Relaxed structures: CuAgIn2Se2Te2

Shear strain was applied to CuAgIn2Se2Te2 between [010] and [100]. The strain is the decrease of the right angle between them, in hundredths of a radian. Indices refer to the conventional cell of the ordered crystal (P1). Only the atoms relaxed in the strained cells.

CuAgIn2Se2Te2 (P1), relaxed in BEEF-vdW (VASP):
8
Lattice="-0.0012 6.2692 -0.0024 6.2802 0 -0.0077 -3.066 -3.1253 -6.27" pbc="T T T"
In 0.957 -0.579 -6.273
Te -0.769 -2.159 -4.632
Se 2.558 0.795 -4.618
Cu 3.879 -0.699 -3.144
In 1.011 2.435 -3.136
Se 2.556 4.073 -1.66
Te -0.774 0.749 -1.639
Ag 0.892 5.421 -0.005

CuAgIn2Se2Te2 (P1), relaxed in HSE06 (our DFT code):
8
Lattice="-0.0036 6.1734 -0.0065 6.1785 -0.0025 -0.0075 -3.0151 -3.0723 -6.1413" pbc="T T T"
In 0.937 -0.565 -6.145
Te -0.729 -2.132 -4.539
Se 2.493 0.793 -4.533
Cu 3.817 -0.688 -3.079
In 0.996 2.397 -3.076
Te -0.752 0.768 -1.601
Se 2.504 3.986 -1.622
Ag 0.871 5.337 -0.01

CuAgIn2Se2Te2 (P1), relaxed in PBEsol+D3 (SIESTA):
8
Lattice="-0.001 6.0213 0.0193 6.0484 0.0001 -0.0048 -2.9555 -3.0235 -6.1097" pbc="T T T"
Ag -2.06 2.136 -6.087
Te -0.8 -2.079 -4.527
Se 2.483 0.776 -4.49
Cu 3.721 -0.659 -3.062
In 0.949 2.345 -3.038
Te -0.731 0.657 -1.575
Se 2.463 3.939 -1.602
In 3.894 2.438 0.005

CuAgIn2Se2Te2 (P1), +0.75% shear strain between [010] and [100], relaxed in r2SCAN (our DFT code):
8
Lattice="0.0219 6.1424 0.002 6.1517 0.0231 -0.0062 -3.0161 -3.0779 -6.1543" pbc="T T T"
In 0.933 -0.559 -6.151
Ag -2.129 2.223 -6.147
Te -0.766 -2.122 -4.555
Se 2.51 0.781 -4.527
Cu 3.802 -0.676 -3.081
In 1.003 2.39 -3.069
Te -0.757 0.732 -1.613
Se 2.518 4.008 -1.633

CuAgIn2Se2Te2 (P1), +0.75% shear strain between [010] and [100], relaxed in PBEsol (our DFT code):
8
Lattice="0.0225 6.0836 -0.0002 6.0904 0.0236 0.0002 -2.9927 -3.0466 -6.1136" pbc="T T T"
In 0.92 -0.551 -6.107
Ag -2.116 2.211 -6.108
Te -0.789 -2.105 -4.526
Se 2.518 0.778 -4.501
Cu 3.753 -0.671 -3.054
In 0.992 2.368 -3.048
Te -0.75 0.693 -1.603
Se 2.484 4 -1.611

CuAgIn2Se2Te2 (P1), +0.75% shear strain between [010] and [100], relaxed in HSE06 (our DFT code):
8
Lattice="0.0194 6.1728 -0.007 6.1784 0.0206 -0.0077 -3.0264 -3.0828 -6.1411" pbc="T T T"
In 0.935 -0.561 -6.143
Ag -2.138 2.257 -6.143
Te -0.736 -2.133 -4.545
Se 2.496 0.8 -4.536
Cu 3.816 -0.675 -3.075
In 1.006 2.402 -3.072
Te -0.747 0.765 -1.607
Se 2.518 3.996 -1.626

CuAgIn2Se2Te2 (P1), +0.75% shear strain between [010] and [100], relaxed in PBEsol+D3 (SIESTA):
8
Lattice="0.0215 6.0216 0.0197 6.0475 0.0226 -0.0049 -2.9661 -3.035 -6.1098" pbc="T T T"
In 0.936 -0.581 -6.101
Ag -2.055 2.129 -6.08
Te -0.806 -2.083 -4.534
Se 2.485 0.784 -4.494
Cu 3.719 -0.648 -3.058
In 0.959 2.348 -3.031
Te -0.728 0.655 -1.582
Se 2.477 3.95 -1.606

CuAgIn2Se2Te2 (P1), +1.5% shear strain between [010] and [100], relaxed in r2SCAN (our DFT code):
8
Lattice="0.045 6.1423 0.002 6.1517 0.0461 -0.0062 -3.0276 -3.0891 -6.1543" pbc="T T T"
In 0.931 -0.555 -6.148
Ag -2.123 2.215 -6.139
Te -0.773 -2.125 -4.561
Se 2.512 0.789 -4.531
Cu 3.801 -0.665 -3.078
In 1.013 2.395 -3.064
Te -0.753 0.729 -1.618
Se 2.531 4.019 -1.637

CuAgIn2Se2Te2 (P1), +1.5% shear strain between [010] and [100], relaxed in PBEsol (our DFT code):
8
Lattice="0.0453 6.0836 -0.0002 6.0904 0.0465 0.0002 -3.0041 -3.0578 -6.1136" pbc="T T T"
In 0.918 -0.547 -6.103
Ag -2.109 2.203 -6.101
Te -0.796 -2.108 -4.532
Se 2.521 0.787 -4.504
Cu 3.751 -0.659 -3.051
In 1.001 2.372 -3.043
Te -0.747 0.69 -1.609
Se 2.499 4.011 -1.615

CuAgIn2Se2Te2 (P1), +1.5% shear strain between [010] and [100], relaxed in HSE06 (our DFT code):
8
Lattice="0.0426 6.1728 -0.0071 6.1784 0.0438 -0.0077 -3.0379 -3.0941 -6.141" pbc="T T T"
In 0.933 -0.557 -6.141
Ag -2.132 2.249 -6.134
Te -0.743 -2.134 -4.551
Se 2.499 0.807 -4.54
Cu 3.814 -0.664 -3.071
In 1.016 2.406 -3.068
Te -0.743 0.763 -1.613
Se 2.53 4.007 -1.629

CuAgIn2Se2Te2 (P1), +1.5% shear strain between [010] and [100], relaxed in PBEsol+D3 (SIESTA):
8
Lattice="0.0442 6.0216 0.0197 6.0475 0.0452 -0.0048 -2.9774 -3.0461 -6.1098" pbc="T T T"
In 0.934 -0.577 -6.099
Ag -2.055 2.121 -6.071
Te -0.811 -2.087 -4.541
Se 2.488 0.79 -4.497
Cu 3.721 -0.638 -3.054
In 0.971 2.353 -3.026
Te -0.725 0.655 -1.59
Se 2.489 3.963 -1.608

CuAgIn2Se2Te2 (P1), +2.25% shear strain between [010] and [100], relaxed in r2SCAN (our DFT code):
8
Lattice="0.068 6.1423 0.002 6.1517 0.0692 -0.0062 -3.0391 -3.1004 -6.1543" pbc="T T T"
In 0.929 -0.551 -6.146
Ag -2.118 2.207 -6.131
Te -0.779 -2.127 -4.567
Se 2.514 0.797 -4.534
Cu 3.8 -0.653 -3.076
In 1.023 2.399 -3.059
Te -0.749 0.726 -1.624
Se 2.545 4.03 -1.64

CuAgIn2Se2Te2 (P1), +2.25% shear strain between [010] and [100], relaxed in PBEsol (our DFT code):
8
Lattice="0.0681 6.0836 -0.0002 6.0904 0.0693 0.0002 -3.0155 -3.0689 -6.1136" pbc="T T T"
In 0.916 -0.543 -6.1
Ag -2.103 2.195 -6.094
Te -0.803 -2.111 -4.537
Se 2.524 0.795 -4.508
Cu 3.749 -0.647 -3.047
In 1.011 2.376 -3.037
Te -0.743 0.688 -1.615
Se 2.513 4.021 -1.619

CuAgIn2Se2Te2 (P1), +2.25% shear strain between [010] and [100], relaxed in BEEF-vdW (VASP):
8
Lattice="0.0694 6.2694 -0.0025 6.2802 0.0706 -0.0079 -3.1009 -3.16 -6.2698" pbc="T T T"
In 0.951 -0.566 -6.266
Ag -2.161 2.27 -6.25
Te -0.789 -2.166 -4.651
Se 2.566 0.817 -4.626
Cu 3.877 -0.665 -3.136
In 1.042 2.45 -3.121
Te -0.762 0.743 -1.658
Se 2.598 4.109 -1.669

CuAgIn2Se2Te2 (P1), +2.25% shear strain between [010] and [100], relaxed in HSE06 (our DFT code):
8
Lattice="0.0657 6.1728 -0.0071 6.1784 0.067 -0.0077 -3.0495 -3.1055 -6.141" pbc="T T T"
In 0.931 -0.553 -6.139
Ag -2.126 2.241 -6.125
Te -0.75 -2.135 -4.557
Se 2.502 0.814 -4.543
Cu 3.812 -0.652 -3.068
In 1.026 2.411 -3.064
Te -0.738 0.761 -1.619
Se 2.543 4.017 -1.633

CuAgIn2Se2Te2 (P1), +2.25% shear strain between [010] and [100], relaxed in PBEsol+D3 (SIESTA):
8
Lattice="0.0668 6.0216 0.0196 6.0475 0.0678 -0.0047 -2.9887 -3.0572 -6.1098" pbc="T T T"
In 0.931 -0.572 -6.096
Ag -2.053 2.113 -6.063
Te -0.817 -2.091 -4.549
Se 2.49 0.796 -4.499
Cu 3.722 -0.628 -3.051
In 0.982 2.359 -3.02
Te -0.721 0.654 -1.597
Se 2.502 3.976 -1.611
